Relaxed structures: NbWS2Se2

In NbWS2Se2, a fraction x of the Nb atoms was replaced by Ta. Every composition used one cell of 12 atoms with 2 of these sites, and the atoms and the lattice relaxed.

NbWS2Se2 (P-6m2), relaxed in PBE+D3(BJ):
{"group": "P-6m2", "cell": {"a": 3.291, "c": 12.299}, "sites": [["Nb", "1a", 0, 0, 0], ["S", "2i", "2/3", "1/3", 0.1277], ["Se", "2g", 0, 0, 0.3634], ["W", "1f", "2/3", "1/3", 0.5]]}

TaWS2Se2 (P-6m2), relaxed in PBE+D3(BJ):
{"group": "P-6m2", "cell": {"a": 3.29, "c": 12.345}, "sites": [["S", "2h", "1/3", "2/3", 0.1271], ["Se", "2g", 0, 0, 0.3639], ["Ta", "1a", 0, 0, 0], ["W", "1d", "1/3", "2/3", 0.5]]}
